Monoclinic BaZnGa from first principles

BaZnGa was derived from BaZnIn (C2/m) by replacing In by Ga.

The geometry is from PBEsol (420 eV cutoff) under symmetry constraints. Values from the hybrid HSE06 follow a separate relaxation.

Computing times, on virtual CPUs of a shared AMD EPYC server
Method | k-points | One run
PBEsol | 9×9×7 | 91 s on 1 CPU
HSE06 | 7×7×6 | 65 s on 6 CPUs
HISS | 7×7×6 | 86 s on 6 CPUs
One run is the wall time to compute the 6-atom cell from scratch, at fixed geometry with those k-points, plus any analysis of its bands, orbitals and charges, which differs between methods.

The plasma energy is the unscreened one, from the bands' slopes on the Fermi surface, which was sampled on a fine grid of its own, and not on the k-mesh. It is not the plasmon's energy, which is shifted by transitions between bands. Among metals that have been measured, Drude fits to optical data mostly come within 10% of such values for simple and noble metals. They are up to about 40% lower for transition metals and their compounds, and lower still for strongly correlated ones. The mean over directions is a root mean square. The resistivity is only the part that phonons cause in a perfect, ordered crystal, by the Boltzmann equation with harmonic phonons and no thermal expansion. In tests, half of 74 compounds measured 1.1 to 2 times r2SCAN's value, or 1.2 to 2.1 times PBEsol's, in part from their defects. A quarter measured more, carbides often several times as much, and a few about a third less than was computed. With a mean free path under about 3 nm a real metal's resistivity begins to saturate. That is left out, and may be why PBEsol puts titanium's and vanadium's about 25% high. The mean over directions is the inverse of the mean conductivity, and is near a polycrystal's value. HSE06 tends to make a metal's bands too wide and its moments too large, so a GGA is often nearer to measurement. A review of the runs doubts the volume per atom and formation energy from HSE06 and HISS, as this method may have relaxed the cell to another structure than the given one.

data_BaZnGa
_symmetry_space_group_name_H-M 'C2/m'
_symmetry_Int_Tables_number 12
_cell_length_a 10.913
_cell_length_b 4.877
_cell_length_c 7.372
_cell_angle_alpha 90
_cell_angle_beta 131.81
_cell_angle_gamma 90
loop_
_atom_site_label
_atom_site_fract_x
_atom_site_fract_y
_atom_site_fract_z
Zn1 0.0816 0 0.7422
Ga1 0.4217 0 0.0778
Ba1 0.2533 0 0.3219

Property | PBEsol | HSE06
Formation energy (eV/atom) | −0.337 | −0.342
Volume per atom (Å³) | 24.37 | 27.27
Resistivity from phonons at 300 K (mean over directions), in μΩ cm | 88.7 | n/a
Drude plasma energy (mean over directions), in eV | 3.85 | n/a

It has no band gap in PBEsol. It has none in HSE06 or HISS either. r2SCAN+SOC in a DFT program has no result, as its relaxation didn't settle in 14 steps.

A sample of this composition has been made, with a cell that fits I4/mmm (Jo et al., 2017).

At 0 K, PBEsol finds no imaginary vibration in a supercell of 48 atoms.